Computed properties of Cs2AgBr (P4/mmm)

This crystal was derived from Cs2AgI (P4/mmm) by replacing I by Br.

Method
We optimised the atoms and lattice with plane-wave HSE06 in VASP, keeping the symmetry. We then ran G0W0@r2SCAN (VASP) on the result. For comparison we relaxed it with r2SCAN (VASP) and the machine-learned potential SevenNet-l3i5.

Computing times, on virtual CPUs of a shared Intel Xeon server
Method | k-points | One run
HSE06 (VASP) | 6×6×3 | not given
r2SCAN (VASP) | 7×7×3 | not given
TPSS (Quantum ESPRESSO) | 7×7×3 | 7.5 min on 1 CPU
MGGAC (VASP) | 7×7×3 | not given
RS-DDH (VASP) | 4×4×2 | not given
G0W0@r2SCAN (VASP) | 4×4×2 | not given
evGW0@r2SCAN (VASP) | 4×4×2 | not given
SevenNet-l3i5 | n/a | under 1 s on 1 CPU
One run is the wall time to compute the 4-atom cell from scratch, at fixed geometry with those k-points, plus any analysis of its bands, orbitals and charges, which differs between methods. One run of RS-DDH (VASP) leaves out the run for its permittivity. Semilocal runs correct the energies, forces and stresses of HSE06 (VASP) for a coarse k-mesh, and a single run's time leaves them out.

The G0W0@r2SCAN gap is rough, as its basis and k-mesh aren't fully converged. The formation energy's elemental references include the Br2 molecule.

Properties
Band gap (eV): HSE06 gives 0.95, G0W0@r2SCAN gives 2.06, r2SCAN gives 1.04
Formation energy (eV/atom): HSE06 gives −0.910, r2SCAN gives −1.000, SevenNet-l3i5 gives −0.858
Volume per atom (Å³): HSE06 gives 44.55, r2SCAN gives 42.28, SevenNet-l3i5 gives 44.02
Bulk modulus (GPa): SevenNet-l3i5 gives 13
Harmonic-mean electron mass (m_e): r2SCAN gives 0.358
Harmonic-mean hole mass (m_e): r2SCAN gives 0.38
Shear modulus (GPa): SevenNet-l3i5 gives 6
Debye temperature from elasticity (K): SevenNet-l3i5 gives 113
Highest TO phonon at Γ (cm⁻¹): r2SCAN gives 74, SevenNet-l3i5 gives 73

In HSE06 the gap is indirect. The self-consistent evGW0@r2SCAN in the program VASP gives a band gap of 2.20 eV. MGGAC in the program VASP disagrees on the harmonic-mean electron mass, giving 0.522 m_e.

Stability
At 0 K, PBEsol in the program GPAW finds no imaginary vibration at the zone centre.

Structure
Tetragonal, P4/mmm (No. 123), with a = 4.431 Å, c = 9.074 Å
Ag 1c (1/2, 1/2, 0)
Br 1d (1/2, 1/2, 1/2)
Cs 2g (0, 0, 0.265)